Relaxed structures: Ti3Ta2Nb2Ru7

One point defect at a time was put into Ti3Ta2Nb2Ru7: Ru vacancy (site 2 of 7); Ru vacancy (site 3 of 7). The perfect cell has 28 atoms. Its lattice was held, and the atoms relaxed.

Ti3Ta2Nb2Ru7 (Pm), relaxed in r2SCAN:
{"group": "Pm", "cell": {"a": 7.148, "b": 3.077, "c": 9.702, "beta": 95.87}, "sites": [["Nb", "1a", 0.4344, 0, 0.1317], ["Nb", "1a", 0.7029, 0, 0.5884], ["Ru", "1b", 0.1411, 0.5, 0.2144], ["Ru", "1b", 0.2895, 0.5, 0.9261], ["Ru", "1b", 0.3943, 0.5, 0.6289], ["Ru", "1b", 0.5576, 0.5, 0.3531], ["Ru", "1b", 0.7301, 0.5, 0.075], ["Ru", "1b", 0.8909, 0.5, 0.8006], ["Ru", "1b", 0.997, 0.5, 0.5016], ["Ta", "1a", 0.5823, 0, 0.8412], ["Ta", "1a", 0.8515, 0, 0.2964], ["Ti", "1a", 0.008, 0, 0.0047], ["Ti", "1a", 0.1433, 0, 0.7145], ["Ti", "1a", 0.2771, 0, 0.4235]]}

Ti3Ta2Nb2Ru7 (Pm), relaxed in PBEsol:
{"group": "Pm", "cell": {"a": 7.114, "b": 3.054, "c": 9.639, "beta": 95.8}, "sites": [["Nb", "1a", 0.4345, 0, 0.1312], ["Nb", "1a", 0.7039, 0, 0.5875], ["Ru", "1b", 0.1415, 0.5, 0.2143], ["Ru", "1b", 0.2864, 0.5, 0.9251], ["Ru", "1b", 0.3955, 0.5, 0.6296], ["Ru", "1b", 0.5579, 0.5, 0.3538], ["Ru", "1b", 0.7308, 0.5, 0.0747], ["Ru", "1b", 0.8892, 0.5, 0.7995], ["Ru", "1b", 0.9989, 0.5, 0.5025], ["Ta", "1a", 0.5807, 0, 0.8429], ["Ta", "1a", 0.8518, 0, 0.2966], ["Ti", "1a", 0.0076, 0, 0.0049], ["Ti", "1a", 0.1429, 0, 0.7143], ["Ti", "1a", 0.2784, 0, 0.423]]}

A neutral Ru vacancy (site 2 of 7) in Ti3Ta2Nb2Ru7 (Pm), 28-atom cell, relaxed in r2SCAN:
27
Lattice="0 -6.1533 0 7.1459 0 0.1588 -1.2067 3.0766 9.6269" pbc="T T T"
Ti 0.029 -3.065 0.045
Ti 0.029 -0.012 0.045
Ru 5.081 -4.615 0.83
Ru 5.075 -1.538 0.799
Nb 2.919 -3.115 1.431
Nb 2.919 0.038 1.431
Ru 0.738 -4.615 2.068
Ru 0.694 -1.538 2.097
Ta 5.697 -3.097 2.993
Ta 5.697 0.021 2.993
Ru 3.546 -1.538 3.47
Ti 1.528 -3.115 4.13
Ti 1.528 0.038 4.13
Ru -0.574 -1.538 4.834
Ru -0.565 1.538 4.838
Nb 4.343 -3.079 5.641
Nb 4.343 0.002 5.641
Ru 2.089 -1.538 6.137
Ru 2.152 1.538 6.195
Ti 0.157 -3.071 6.898
Ti 0.157 -0.006 6.898
Ru 5.385 -1.538 7.819
Ru 5.351 1.538 7.797
Ta 3.131 -3.046 8.2
Ta 3.131 -0.03 8.2
Ru 0.951 -1.538 8.968
Ru 0.968 1.538 9.027

A neutral Ru vacancy (site 2 of 7) in Ti3Ta2Nb2Ru7 (Pm), 28-atom cell, relaxed in PBEsol:
27
Lattice="0 -6.1072 0 7.1119 0 0.163 -1.194 3.0536 9.5652" pbc="T T T"
Ti 0.028 -3.044 0.046
Ti 0.028 -0.01 0.046
Ru 5.064 -4.58 0.817
Ru 5.055 -1.527 0.796
Nb 2.906 -3.093 1.425
Nb 2.906 0.039 1.425
Ru 0.73 -4.58 2.057
Ru 0.692 -1.527 2.085
Ta 5.668 -3.073 2.977
Ta 5.668 0.02 2.977
Ru 3.531 -1.527 3.458
Ti 1.531 -3.092 4.103
Ti 1.531 0.039 4.103
Ru -0.55 -1.527 4.808
Ru -0.551 1.527 4.812
Nb 4.334 -3.062 5.607
Nb 4.334 0.009 5.607
Ru 2.095 -1.527 6.108
Ru 2.138 1.527 6.159
Ti 0.161 -3.049 6.855
Ti 0.161 -0.005 6.855
Ru 5.335 1.527 7.748
Ru 5.352 -1.527 7.752
Ta 3.114 -3.032 8.161
Ta 3.114 -0.021 8.161
Ru 0.937 -1.527 8.908
Ru 0.959 1.527 8.97

A neutral Ru vacancy (site 3 of 7) in Ti3Ta2Nb2Ru7 (Pm), 28-atom cell, relaxed in r2SCAN:
27
Lattice="0 -6.1533 0 7.1459 0 0.1588 -1.2067 3.0766 9.6269" pbc="T T T"
Ti 0.038 -3.076 0.01
Ti 0.038 0 0.01
Ru 5.132 -4.615 0.812
Ru 5.121 -1.538 0.835
Nb 2.921 -3.083 1.363
Nb 2.921 0.006 1.363
Ru 0.744 -4.615 2.088
Ru 0.76 -1.538 2.121
Ta 5.754 -3.069 2.971
Ta 5.754 -0.007 2.971
Ru 3.594 -4.615 3.507
Ru 3.567 -1.538 3.489
Ti 1.504 -3.123 4.197
Ti 1.504 0.046 4.197
Ru 6.513 -1.538 5.004
Ru 6.536 1.538 4.992
Nb 4.296 -3.063 5.737
Nb 4.296 -0.013 5.737
Ru 2.091 -1.538 6.148
Ti 0.228 -3.125 6.873
Ti 0.228 0.048 6.873
Ru 5.396 -1.538 7.802
Ru 5.302 1.538 7.773
Ta 3.102 -3.063 8.23
Ta 3.102 -0.014 8.23
Ru 0.91 -1.538 8.954
Ru 0.93 1.538 8.954

A neutral Ru vacancy (site 3 of 7) in Ti3Ta2Nb2Ru7 (Pm), 28-atom cell, relaxed in PBEsol:
27
Lattice="0 -6.1072 0 7.1119 0 0.163 -1.194 3.0536 9.5652" pbc="T T T"
Ti 0.035 -3.055 0.011
Ti 0.035 0.001 0.011
Ru 5.148 -4.58 0.821
Ru 5.127 -1.527 0.84
Nb 2.921 -3.066 1.331
Nb 2.921 0.012 1.331
Ru 0.758 -4.58 2.083
Ru 0.773 -1.527 2.118
Ta 5.736 -3.045 2.961
Ta 5.736 -0.009 2.961
Ru 3.591 -4.58 3.493
Ru 3.551 -1.527 3.474
Ti 1.515 -3.096 4.16
Ti 1.515 0.043 4.16
Ru -0.6 1.527 4.811
Ru 6.497 -1.527 4.992
Nb 4.278 -3.055 5.701
Nb 4.278 0.001 5.701
Ru 2.112 -1.527 6.129
Ti 0.228 -3.101 6.824
Ti 0.228 0.048 6.824
Ru 5.341 -1.527 7.734
Ru 5.269 1.527 7.721
Ta 3.066 -3.049 8.214
Ta 3.066 -0.005 8.214
Ru 0.859 -1.527 8.871
Ru 0.887 1.527 8.885
